Triclinic Sr2MoCrO6 from first principles

The starting structure is Materials Project mp-1205606.

VASP relaxed the atoms and the lattice in PBE+U, with PBE PAW potentials (O, Cr_pv, Sr_sv, Mo_pv), a 520 eV cutoff, Gaussian smearing of 0.05 eV, U = 3.7 eV on Cr d, U = 4.38 eV on Mo d and 5×5×5 k-points along the computed cell's own vectors. r2SCAN was run once at that geometry, with no U, from the same starting spins. Its potential for Cr has the 3p shell in the core. The spins are collinear and spin–orbit coupling is left out, so no moment has an orbital part. An atom's moment is the part within a sphere round it, so the atoms' moments needn't add up to the cell's. In a test, such moments on V to Ni lay typically 0.2 to 0.4 μB from measured ordered moments. In a test, a search of spin orders like the one below ended with antiparallel spins for three in four known antiferromagnets, and with parallel ones for seven in eight ferromagnets.

Computing times, on virtual CPUs of a shared server
Method | k-points | Work | Runs | Total CPU time
PBE+U (VASP) | 5×5×5 | 1 cell of 10 atoms, relaxed | 26 | 3.7 h
r2SCAN (VASP) | 5×5×5 | 1 cell of 10 atoms, fixed geometry | 1 | 30 min
A total includes any relaxation, mostly from another method's geometry, and further runs for band edges, spin states, other properties or references, whose cells and meshes can differ.

The PBE+U formation energy is against the pure elements, each relaxed by the same method but with no U on Cr or Mo. It includes the fitted corrections of Wang et al. (2021) that the Materials Project uses: −0.687 eV for each O, −1.999 eV for each Cr and −3.202 eV for each Mo. In a test on known compounds, such values lay typically 0.05 eV per atom from measured enthalpies, and over 0.18 in one case of ten. It doesn't show whether the crystal is stable against other compounds.

The crystal is triclinic, P-1 (No. 2), with a = 5.561 Å, b = 5.581 Å, c = 5.619 Å, α = 119.6°, β = 90.6°, γ = 118.9°. These and the sites are of the conventional cell, and the computed one has 10 atoms.

Element | Site | Position | Spin moment in PBE+U (μB) | Spin moment in r2SCAN (μB)
O | 2i | 0.7598, 0.0007, 0.2235 | −0.02 | 0.01
O | 2i | 0.2949, 0.5364, 0.2964 | −0.01 | 0.01
O | 2i | 0.2086, 0.4859, 0.7678 | 0.01 | 0.02
Cr | 1e | 1/2, 1/2, 0 | 2.84 | 2.66
Sr | 2i | 0.2502, 0.0003, 0.2481 | 0.00 | 0.00
Mo | 1g | 0, 1/2, 1/2 | −0.89 | −0.76

Property | Method and value
Net spin moment of the 10-atom cell | PBE+U gives 2.00 μB, r2SCAN gives 2.00 μB
Formation energy | PBE+U gives −2.727 eV/atom
Volume | PBE+U gives 12.53 Å³ per atom

In PBE+U the state given has antiparallel spins that don't cancel, and a gap at the computed k-points. Its spins started with sizes of 4 μB on Cr and 1 μB on Mo. The crystal was first relaxed from a start with parallel spins, and two other patterns of signs were then tried at that geometry. The lower lay 146 meV per atom of Cr or Mo below the first state, so it was relaxed in its turn and was taken further. The first had parallel spins, with a net moment of 4.00 μB for this cell. An order that wasn't tried may lie lower. While the symmetry was kept, the lowest of these states had partly filled d levels and no gap. So it was relaxed again with no symmetry, which lets the d orbitals fill otherwise. That lowered it by 35 meV per atom, and gave the structure and values here. The orders weren't compared again. Any distortions of under 0.02 Å were then averaged out. The crystal started in the space group Fm-3m and ended in P-1. That change may belong to this one state at 0 K, and need not be seen in a sample.